Relaxed structures from a DFT study of Zn on C's site in C (Fd-3m)

They can include metastable forms, forms that only their symmetry keeps from distorting, and reference structures, such as a clean host or a free molecule. Many lattices were held, and may come from another functional.

A supercell with the defect (63 C and 1 Zn atoms, charge -2), relaxed in r2SCAN:
64
Lattice="0 0 7.1222 0 -7.1222 0 7.1222 0 0" pbc="T T T"
Zn 0.446 -6.677 0.445
C 4.006 -6.677 0.445
C 2.251 -4.872 0.416
C 0.445 -3.116 0.445
C 4.006 -3.116 0.445
C 5.762 -1.36 0.416
C 5.762 -4.872 0.474
C 2.251 -1.36 0.474
C 3.114 -5.79 1.332
C 1.332 -4.008 1.332
C 4.876 -3.985 1.326
C 3.137 -2.246 1.327
C 6.681 -2.224 1.332
C 4.899 -0.442 1.332
C 6.539 -5.649 1.473
C 1.474 -0.583 1.473
C 4 -4.898 2.225
C 2.225 -3.123 2.225
C 5.788 -3.109 2.225
C 4.013 -1.334 2.225
C 2.251 -6.706 2.251
C 5.762 -6.648 2.251
C 0.416 -4.872 2.251
C 0.474 -1.36 2.251
C 1.332 -5.79 3.114
C 4.876 -5.796 3.137
C 3.112 -4.01 3.112
C 6.686 -3.985 3.137
C 1.327 -2.246 3.137
C 4.9 -2.222 3.112
C 3.137 -0.436 3.137
C 6.681 -0.442 3.114
C 0.445 -6.677 4.006
C 4.006 -6.677 4.006
C 2.225 -4.898 4
C 5.788 -4.898 4.013
C 0.445 -3.116 4.006
C 4.006 -3.116 4.006
C 2.225 -1.334 4.013
C 5.788 -1.334 4
C 3.137 -5.796 4.876
C 6.681 -5.79 4.898
C 1.327 -3.985 4.876
C 4.9 -4.01 4.9
C 3.112 -2.222 4.9
C 6.686 -2.246 4.876
C 1.332 -0.442 4.898
C 4.876 -0.436 4.876
C 5.762 -6.706 5.762
C 2.251 -6.648 5.762
C 0.474 -4.872 5.762
C 4.013 -4.898 5.788
C 2.225 -3.109 5.788
C 5.788 -3.123 5.788
C 0.416 -1.36 5.762
C 4 -1.334 5.788
C 1.474 -5.649 6.539
C 6.539 -0.583 6.539
C 4.899 -5.79 6.68
C 3.137 -3.985 6.686
C 6.681 -4.008 6.68
C 1.332 -2.224 6.68
C 4.876 -2.246 6.686
C 3.114 -0.442 6.68

A supercell with the defect (215 C and 1 Zn atoms, charge -2), relaxed in r2SCAN:
216
Lattice="0 0 10.6834 0 -10.6834 0 10.6834 0 0" pbc="T T T"
Zn 0.445 -10.238 0.445
C 4.007 -10.238 0.445
C 7.567 -10.238 0.445
C 5.787 -8.457 0.445
C 2.256 -8.427 0.415
C 0.445 -6.677 0.445
C 4.023 -6.661 0.441
C 7.551 -6.661 0.449
C 2.227 -4.896 0.445
C 5.787 -4.897 0.445
C 9.347 -4.897 0.445
C 0.445 -3.117 0.445
C 4.023 -3.132 0.45
C 7.551 -3.133 0.441
C 9.318 -1.366 0.415
C 5.787 -1.337 0.445
C 9.319 -8.428 0.474
C 2.255 -1.365 0.475
C 3.117 -9.351 1.333
C 6.675 -9.347 1.337
C 1.333 -7.566 1.332
C 4.899 -7.564 1.335
C 8.427 -7.537 1.331
C 3.119 -5.785 1.336
C 6.67 -5.779 1.334
C 10.237 -5.785 1.337
C 1.337 -4.008 1.337
C 4.904 -4.014 1.335
C 8.455 -4.008 1.335
C 3.146 -2.256 1.332
C 6.675 -2.229 1.336
C 10.241 -2.227 1.333
C 4.899 -0.446 1.337
C 8.456 -0.442 1.332
C 10.095 -9.205 1.479
C 1.479 -0.588 1.479
C 5.787 -10.238 2.227
C 4.005 -8.46 2.223
C 7.557 -8.452 2.231
C 2.223 -6.679 2.223
C 5.785 -6.675 2.227
C 9.343 -6.666 2.231
C 0.445 -4.897 2.227
C 4.008 -4.899 2.227
C 7.566 -4.895 2.227
C 2.232 -3.127 2.232
C 5.789 -3.118 2.227
C 9.351 -3.115 2.223
C 4.018 -1.341 2.232
C 7.569 -1.333 2.223
C 2.256 -10.268 2.256
C 9.319 -10.209 2.255
C 0.416 -8.428 2.255
C 0.475 -1.366 2.256
C 1.333 -9.351 3.117
C 8.427 -9.352 3.146
C 4.899 -9.348 3.119
C 3.114 -7.57 3.114
C 6.672 -7.565 3.119
C 10.242 -7.537 3.146
C 1.335 -5.785 3.119
C 4.896 -5.788 3.116
C 8.455 -5.782 3.119
C 3.119 -4.011 3.119
C 6.678 -4.005 3.116
C 10.238 -4.008 3.119
C 1.331 -2.256 3.147
C 4.901 -2.228 3.119
C 8.46 -2.223 3.114
C 3.147 -0.441 3.147
C 6.675 -0.445 3.119
C 10.241 -0.442 3.118
C 0.445 -10.238 4.007
C 4.023 -10.242 4.023
C 7.551 -10.234 4.022
C 2.223 -8.461 4.005
C 5.785 -8.456 4.008
C 9.343 -8.452 4.017
C 0.441 -6.661 4.022
C 4.005 -6.679 4.005
C 7.566 -6.676 4.007
C 2.227 -4.899 4.008
C 5.787 -4.897 4.007
C 9.346 -4.895 4.008
C 0.449 -3.133 4.023
C 4.008 -3.118 4.008
C 7.569 -3.115 4.005
C 2.232 -1.341 4.018
C 5.789 -1.337 4.008
C 9.351 -1.333 4.005
C 3.119 -9.348 4.899
C 6.67 -9.349 4.904
C 10.237 -9.347 4.899
C 1.335 -7.564 4.898
C 4.896 -7.567 4.896
C 8.455 -7.565 4.901
C 3.116 -5.788 4.896
C 6.677 -5.786 4.897
C 10.239 -5.779 4.904
C 1.335 -4.014 4.904
C 4.897 -4.007 4.897
C 8.457 -4.005 4.896
C 3.119 -2.228 4.902
C 6.678 -2.226 4.896
C 10.238 -2.229 4.899
C 1.337 -0.447 4.899
C 4.904 -0.444 4.904
C 8.455 -0.445 4.898
C 2.227 -10.238 5.787
C 5.787 -10.238 5.787
C 9.347 -10.238 5.787
C 0.445 -8.457 5.787
C 4.008 -8.456 5.785
C 7.566 -8.456 5.789
C 2.227 -6.675 5.785
C 5.787 -6.677 5.787
C 9.346 -6.675 5.789
C 0.445 -4.897 5.787
C 4.007 -4.897 5.787
C 7.567 -4.897 5.787
C 2.227 -3.118 5.789
C 5.787 -3.117 5.787
C 9.346 -3.118 5.785
C 0.445 -1.337 5.787
C 4.008 -1.337 5.789
C 7.565 -1.337 5.785
C 1.337 -9.346 6.675
C 4.904 -9.349 6.67
C 8.455 -9.348 6.675
C 3.119 -7.564 6.672
C 6.678 -7.567 6.678
C 10.238 -7.564 6.675
C 1.335 -5.779 6.67
C 4.897 -5.786 6.677
C 8.457 -5.788 6.678
C 3.116 -4.005 6.678
C 6.676 -4.007 6.677
C 10.239 -4.014 6.67
C 1.335 -2.228 6.676
C 4.895 -2.226 6.678
C 8.455 -2.228 6.672
C 3.119 -0.445 6.676
C 6.669 -0.444 6.67
C 10.237 -0.446 6.675
C 0.445 -10.238 7.567
C 4.023 -10.234 7.551
C 7.551 -10.242 7.551
C 2.232 -8.452 7.556
C 5.789 -8.456 7.565
C 9.351 -8.46 7.568
C 0.449 -6.661 7.551
C 4.008 -6.676 7.566
C 7.569 -6.679 7.568
C 2.227 -4.894 7.565
C 5.787 -4.897 7.567
C 9.346 -4.899 7.565
C 0.441 -3.132 7.551
C 4.005 -3.115 7.569
C 7.566 -3.118 7.566
C 2.223 -1.332 7.569
C 5.785 -1.337 7.565
C 9.342 -1.341 7.556
C 3.146 -9.352 8.427
C 1.331 -7.536 8.427
C 10.242 -2.256 8.427
C 8.427 -0.441 8.427
C 10.241 -9.351 8.456
C 6.675 -9.348 8.455
C 4.901 -7.564 8.455
C 8.46 -7.57 8.46
C 3.119 -5.781 8.455
C 6.678 -5.788 8.457
C 10.238 -5.785 8.455
C 1.335 -4.008 8.455
C 4.895 -4.005 8.457
C 8.455 -4.011 8.455
C 3.113 -2.223 8.461
C 6.672 -2.228 8.455
C 1.332 -0.442 8.457
C 4.898 -0.445 8.455
C 9.318 -10.268 9.318
C 2.255 -10.209 9.319
C 5.787 -10.238 9.347
C 4.018 -8.452 9.342
C 0.475 -8.427 9.318
C 2.232 -6.666 9.342
C 5.789 -6.675 9.346
C 0.445 -4.896 9.347
C 4.008 -4.894 9.346
C 7.565 -4.899 9.346
C 5.785 -3.118 9.346
C 9.342 -3.127 9.342
C 0.415 -1.365 9.319
C 7.556 -1.341 9.342
C 7.569 -8.461 9.351
C 9.351 -6.679 9.351
C 2.223 -3.114 9.351
C 4.005 -1.332 9.351
C 1.479 -9.204 10.095
C 10.094 -0.588 10.095
C 8.456 -9.351 10.241
C 4.899 -9.346 10.237
C 6.675 -7.564 10.238
C 10.241 -7.566 10.241
C 3.147 -7.536 10.242
C 1.337 -5.784 10.237
C 4.904 -5.779 10.239
C 8.455 -5.785 10.238
C 3.119 -4.008 10.239
C 6.669 -4.014 10.239
C 10.237 -4.008 10.237
C 8.427 -2.256 10.242
C 1.332 -2.226 10.242
C 4.898 -2.228 10.239
C 3.117 -0.442 10.242
C 6.675 -0.447 10.237

A supercell with the defect (63 C and 1 Zn atoms, charge -2), relaxed in HSE06 with r2SCAN's correction to the forces for the k-mesh:
64
Lattice="0 0 7.0868 0 -7.0868 0 7.0868 0 0" pbc="T T T"
Zn 0.444 -6.645 0.442
C 3.987 -6.645 0.442
C 2.242 -4.847 0.415
C 0.444 -3.101 0.442
C 3.987 -3.101 0.442
C 5.733 -1.356 0.415
C 5.733 -4.847 0.469
C 2.242 -1.356 0.469
C 3.097 -5.76 1.327
C 1.325 -3.988 1.327
C 4.85 -3.964 1.321
C 3.12 -2.235 1.321
C 6.646 -2.212 1.327
C 4.873 -0.439 1.327
C 6.502 -5.616 1.471
C 1.469 -0.583 1.471
C 2.242 -6.671 2.24
C 5.733 -6.618 2.24
C 3.981 -4.874 2.213
C 0.417 -4.847 2.24
C 2.214 -3.107 2.213
C 5.76 -3.095 2.213
C 0.471 -1.356 2.24
C 3.993 -1.329 2.213
C 1.325 -5.76 3.099
C 4.85 -5.766 3.122
C 3.096 -3.989 3.098
C 6.651 -3.964 3.122
C 1.319 -2.235 3.122
C 4.875 -2.21 3.098
C 3.121 -0.434 3.122
C 6.646 -0.439 3.099
C 0.444 -6.645 3.985
C 3.987 -6.645 3.986
C 2.214 -4.874 3.98
C 5.76 -4.874 3.992
C 0.444 -3.101 3.986
C 3.987 -3.101 3.985
C 2.215 -1.329 3.991
C 5.76 -1.329 3.98
C 3.121 -5.766 4.852
C 6.646 -5.76 4.875
C 1.319 -3.965 4.852
C 4.875 -3.989 4.876
C 3.096 -2.21 4.876
C 6.651 -2.235 4.852
C 1.325 -0.439 4.875
C 4.85 -0.434 4.852
C 5.733 -6.671 5.731
C 2.242 -6.618 5.731
C 0.471 -4.847 5.731
C 0.417 -1.356 5.731
C 3.993 -4.874 5.758
C 2.215 -3.095 5.758
C 5.76 -3.107 5.758
C 3.981 -1.329 5.758
C 1.469 -5.616 6.503
C 6.502 -0.583 6.503
C 4.873 -5.76 6.648
C 6.646 -3.988 6.648
C 1.325 -2.212 6.647
C 3.098 -0.439 6.647
C 3.121 -3.965 6.653
C 4.85 -2.235 6.653

A supercell with the defect (63 C and 1 Zn atoms, charge -2), relaxed in PBEsol with r2SCAN's correction to the forces for the k-mesh:
64
Lattice="0 0 7.1099 0 -7.1099 0 7.1099 0 0" pbc="T T T"
Zn 0.446 -6.667 0.443
C 4 -6.666 0.444
C 2.248 -4.863 0.417
C 0.445 -3.111 0.444
C 4 -3.111 0.444
C 5.752 -1.359 0.417
C 5.753 -4.864 0.47
C 2.248 -1.359 0.47
C 3.108 -5.779 1.331
C 1.33 -4.001 1.331
C 4.866 -3.978 1.326
C 3.131 -2.242 1.326
C 6.667 -2.219 1.331
C 4.889 -0.441 1.331
C 6.525 -5.636 1.474
C 1.472 -0.584 1.474
C 2.248 -6.693 2.246
C 5.753 -6.64 2.246
C 0.419 -4.864 2.246
C 3.994 -4.89 2.22
C 2.222 -3.118 2.22
C 5.779 -3.105 2.22
C 0.472 -1.359 2.246
C 4.006 -1.333 2.22
C 1.33 -5.779 3.109
C 4.866 -5.784 3.132
C 3.106 -4.002 3.108
C 6.673 -3.978 3.132
C 1.324 -2.242 3.132
C 4.89 -2.218 3.108
C 3.131 -0.435 3.132
C 6.668 -0.441 3.109
C 0.445 -6.666 3.999
C 4 -6.666 3.998
C 2.222 -4.89 3.992
C 5.779 -4.89 4.005
C 0.445 -3.111 3.998
C 4 -3.111 3.998
C 2.222 -1.333 4.005
C 5.779 -1.333 3.992
C 3.131 -5.784 4.868
C 6.667 -5.779 4.891
C 1.324 -3.978 4.868
C 4.89 -4.002 4.892
C 3.106 -2.218 4.892
C 6.673 -2.242 4.868
C 1.329 -0.441 4.891
C 4.866 -0.435 4.868
C 5.752 -6.693 5.751
C 2.248 -6.64 5.751
C 0.472 -4.863 5.751
C 4.006 -4.89 5.777
C 2.222 -3.105 5.777
C 5.779 -3.118 5.777
C 0.418 -1.359 5.751
C 3.994 -1.333 5.777
C 1.472 -5.636 6.526
C 6.525 -0.584 6.526
C 4.889 -5.779 6.669
C 3.131 -3.978 6.675
C 6.668 -4.001 6.669
C 1.329 -2.219 6.669
C 4.866 -2.242 6.675
C 3.107 -0.441 6.669
